Crystal record: LaMnCoP2 (I-4m2)

This crystal was derived from SrMnIrP2 (I-4m2) by replacing Ir by Co, then replacing Sr by La.

We optimised the atoms and lattice with plane-wave PBEsol in our DFT code, keeping the symmetry. For comparison we relaxed it with the hybrid HSE06 (our DFT code), the machine-learned potential PET-OMat-S and r2SCAN (our DFT code).

Computing times, on virtual CPUs of a shared Intel Xeon server
Method | k-points | One run
PBEsol (our DFT code) | 10×10×10 | 3 min on 1 CPU
r2SCAN (our DFT code) | 10×10×10 | 1.9 min on 1 CPU
MS-B86bl (VASP) | 10×10×10 | not given
HSE06 (our DFT code) | 8×8×8 | 3.7 min on 4 CPUs
HSE06 (VASP) | 8×8×8 | not given
PET-OMat-S | n/a | under 1 s on 1 CPU
PBEsol+DMFT (w2dynamics) | 12×12×12 | not given
One run is the wall time to compute the 5-atom cell from scratch, at fixed geometry with those k-points, plus any analysis of its bands, orbitals and charges, which differs between methods. HSE06 (VASP) takes its exact exchange from every second k-point along each axis. DMFT's k-points and times are for primitive cells, which can have fewer atoms, and one run covers its bands and all the iterations of its loop.

The properties listed below are for a state with no moment on Co or Mn. The formation energy's elemental references include antiferromagnetic fcc Mn and orthorhombic P. HSE06 tends to make a metal's bands too wide and its moments too large, so a GGA is often nearer to measurement. The density of states is a broadened average over interpolated bands, and can be 20% or more from the value at the Fermi level itself.

The crystal is tetragonal (I-4m2). Its primitive cell in extended XYZ format, in Å:
5
Lattice="-3.7871 0 0 0 3.7871 0 1.8936 -1.8936 -5.3825" pbc="T T T"
P -1.894 1.894 -1.586
P 0 0 -3.796
Mn 0 1.894 -2.691
La 0 0 0
Co -1.894 0 -2.691

Property | PBEsol | HSE06 | PET-OMat-S | r2SCAN
Formation energy (eV/atom) | −1.083 | −0.619 | −1.026 | −0.964
Volume per atom (Å³) | 15.44 | 15.53 | 16.05 | 15.99
Bulk modulus (GPa) | 131 | 128 | 113 | 129
Density of states at E_F (states/eV per atom) | 0.71 | 0.47 | n/a | 0.69
Shear modulus (GPa) | 80 | 89 | 62 | 79
Debye temperature from elasticity (K) | 457 | 480 | 404 | 455
Highest phonon at Γ (cm⁻¹) | 437 | 433 | 412 | 434

It has no band gap in PBEsol. It has none in HSE06 either. Dynamical mean-field theory (PBEsol+DMFT in w2dynamics; U = 7.3 eV and J = 0.88 eV on Co d; U = 6 eV and J = 0.76 eV on Mn d; a static U of 2 eV on P p; no 4f states) describes the paramagnet at 600 K. Such results depend on U and J, and some true Mott insulators stay metals. The paramagnet is a Fermi liquid. It has a mass enhancement of 1.3 and no large unscreened d moment.

At 0 K, PBEsol finds no imaginary vibration at the zone centre.